Relaxed structures: AmCl3

In AmCl3, every Cl atom was replaced by Br or I. Each began in the structure of AmCl3, and the atoms and the lattice relaxed within its symmetry.

AmCl3 (P63/m), spin-polarized, relaxed in PBEsol (our DFT code):
{"group": "P6_3/m", "cell": {"a": 7.334, "c": 4.121}, "sites": [["Am", "2d", "1/3", "2/3", 0.75], ["Cl", "6h", 0.0858, 0.3888, 0.25]]}

AmCl3 (P63/m), spin-polarized, relaxed in LDA+U (our DFT code):
{"group": "P6_3/m", "cell": {"a": 7.218, "c": 4.116}, "sites": [["Am", "2d", "1/3", "2/3", 0.75], ["Cl", "6h", 0.0796, 0.3819, 0.25]]}

AmCl3 (P63/m), spin-polarized, relaxed in r2SCAN (our DFT code):
{"group": "P6_3/m", "cell": {"a": 7.429, "c": 4.21}, "sites": [["Am", "2d", "1/3", "2/3", 0.75], ["Cl", "6h", 0.0819, 0.3866, 0.25]]}

AmCl3 (P63/m), spin-polarized, relaxed in MS-PBEl (VASP):
{"group": "P6_3/m", "cell": {"a": 7.568, "c": 4.181}, "sites": [["Am", "2d", "1/3", "2/3", 0.75], ["Cl", "6h", 0.0896, 0.3946, 0.25]]}

AmCl3 (P63/m), spin-polarized, relaxed in MS0 (VASP):
{"group": "P6_3/m", "cell": {"a": 7.444, "c": 4.189}, "sites": [["Am", "2d", "1/3", "2/3", 0.75], ["Cl", "6h", 0.0876, 0.3912, 0.25]]}

AmCl3 (P63/m), spin-polarized, relaxed in HSE06 (our DFT code):
{"group": "P6_3/m", "cell": {"a": 7.399, "c": 4.256}, "sites": [["Am", "2d", "1/3", "2/3", 0.75], ["Cl", "6h", 0.0804, 0.3874, 0.25]]}

AmBr3 (P63/m), spin-polarized, relaxed in LDA+U (our DFT code):
{"group": "P6_3/m", "cell": {"a": 7.718, "c": 4.241}, "sites": [["Am", "2d", "1/3", "2/3", 0.75], ["Br", "6h", 0.0792, 0.3796, 0.25]]}

AmBr3 (P63/m), spin-polarized, relaxed in r2SCAN (our DFT code):
{"group": "P6_3/m", "cell": {"a": 8.002, "c": 4.338}, "sites": [["Am", "2d", "1/3", "2/3", 0.75], ["Br", "6h", 0.0846, 0.3865, 0.25]]}

AmBr3 (P63/m), spin-polarized, relaxed in HSE06 (our DFT code):
{"group": "P6_3/m", "cell": {"a": 7.919, "c": 4.385}, "sites": [["Am", "2d", "1/3", "2/3", 0.75], ["Br", "6h", 0.0817, 0.3857, 0.25]]}

AmI3 (P63/m), spin-polarized, relaxed in LDA+U (our DFT code):
{"group": "P6_3/m", "cell": {"a": 8.57, "c": 4.384}, "sites": [["Am", "2d", "1/3", "2/3", 0.75], ["I", "6h", 0.0798, 0.38, 0.25]]}

AmI3 (P63/m), spin-polarized, relaxed in r2SCAN (our DFT code):
{"group": "P6_3/m", "cell": {"a": 9.063, "c": 4.46}, "sites": [["Am", "2d", "1/3", "2/3", 0.75], ["I", "6h", 0.0934, 0.3917, 0.25]]}

AmI3 (P63/m), spin-polarized, relaxed in HSE06 (our DFT code):
{"group": "P6_3/m", "cell": {"a": 8.748, "c": 4.569}, "sites": [["Am", "2d", "1/3", "2/3", 0.75], ["I", "6h", 0.0845, 0.3865, 0.25]]}
